Trigonal ZrW3Mo2N6 from first principles

ZrW3Mo2N6 was modelled from TiW3Mo2N6 (P3m1; itself made from WN by substitution) by replacing Ti by Zr.

PBE: plane-wave DFT (VASP), gave the structure
MACE-MPA-0: machine-learned potential, relaxed for itself

Computing times, on virtual CPUs of a shared server
Method | k-points | One run
PBE (VASP) | 12×12×2 | 2.9 min on 4 CPUs
MACE-MPA-0 | n/a | under 1 s on 1 CPU
One run is the wall time to compute the 12-atom cell from scratch, at fixed geometry with those k-points, plus any analysis of its bands, orbitals and charges, which differs between methods.

A machine-learned potential finds that this structure, once disturbed, distorts and gains at least 140 meV per atom. The density of states is a broadened average over interpolated bands, and can be 20% or more from the value at the Fermi level itself.

The crystal is trigonal (P3m1). Its primitive cell in POSCAR format:
ZrW3Mo2N6
1.0
3.037 0 0
-1.5185 2.6302 0
0 0 18.6918
N Zr Mo W
6 1 2 3
Direct
0.3333 0.6667 0.0129
0.6667 0.3333 0.1752
0.3333 0.6667 0.3403
0.6667 0.3333 0.5055
0.3333 0.6667 0.6732
0.6667 0.3333 0.8486
0.3333 0.6667 0.785
0.3333 0.6667 0.1195
0.6667 0.3333 0.2809
0.3333 0.6667 0.4456
0.6667 0.3333 0.6115
0.6667 0.3333 0.9519

At 0 K, MACE-MPA-0 finds it unstable, with imaginary vibration in a supercell of 48 atoms (down to 45i cm⁻¹).

Property | Method and value
Formation energy (eV/atom) | PBE gives −0.242, MACE-MPA-0 gives −0.321
Volume per atom (Å³) | PBE gives 12.44, MACE-MPA-0 gives 12.29
Bulk modulus (GPa) | MACE-MPA-0 gives 198
Density of states within 0.4 eV of E_F (states/eV per atom) | PBE gives 0.65

It has no band gap in PBE, and the states at the Fermi level are mainly W d and Mo d.